Crystal record: TiC2O6 (P21/c)

The starting structure is a calculated one from the Open Quantum Materials Database.

Method
Structure relaxed by HSE06 in our DFT code. Also run on that structure: EV93 (VASP). Relaxed separately: PBEsol (our DFT code).

Computing times, on virtual CPUs of a shared AMD EPYC server
Method | k-points | One run
HSE06 (our DFT code) | 5×3×4 | 82 s on 2 CPUs
PBEsol (our DFT code) | 5×3×4 | 34 s on 1 CPU
r2SCAN (our DFT code) | 5×3×4 | 32 s on 1 CPU
EV93 (VASP) | 5×3×4 | not given
r2SCAN+D3(BJ) (our DFT code) | 5×3×4 | 61 s on 1 CPU
mBJ (VASP) | 5×3×4 | not given
r2SCANh (our DFT code) | 3×2×2 | 52 s on 1 CPU
G0W0@r2SCAN (VASP) | 4×2×3 | not given
evGW0@r2SCAN (VASP) | 2×1×2 | not given
One run is the wall time to compute the 18-atom cell from scratch, at fixed geometry with those k-points, plus any analysis of its bands, orbitals and charges, which differs between methods. Semilocal runs correct the energies, forces and stresses of r2SCANh (our DFT code) for a coarse k-mesh, and a single run's time leaves them out.

The formation energy's elemental references include diamond-cubic C. EV93 is Engel and Vosko's GGA, whose exchange was fitted to atoms' potentials and not to energies.

Properties
Property | Method and value
Formation energy (eV/atom) | HSE06 gives −1.940, PBEsol gives −1.934
Bulk modulus (GPa) | PBEsol gives 30
Mean electronic permittivity | EV93 gives 4.05
Shear modulus (GPa) | PBEsol gives 18

The machine-learned potential MACE-MPA-0 has no result, as it relaxes the crystal to another structure.

Stability
At 0 K, PBEsol finds no imaginary vibration at the zone centre.

Structure
The crystal is monoclinic (P21/c). Its primitive cell in extended XYZ format, in Å:
18
Lattice="4.7275 0 -0.4149 0 7.9548 0 -3.0327 0 6.2071" pbc="T T T"
C -0.734 1.522 4.82
C 2.429 6.433 0.973
C 0.913 5.499 4.076
C 0.782 2.455 1.716
O -1.585 0.63 5.139
O 3.28 7.324 0.653
O 1.764 4.608 3.757
O -0.069 3.347 2.035
O 0.361 1.319 1.317
O 1.334 6.636 4.475
O 2.851 5.296 1.371
O -1.156 2.659 4.421
O -0.327 5.282 4.022
O 2.022 2.672 1.77
O 0.506 1.305 4.874
O 1.189 6.65 0.919
Ti 0 0 0
Ti -1.516 3.977 3.104

Ti has 6 O at 1.90 to 1.99 Å; C has 3 O at 1.26 to 1.28 Å.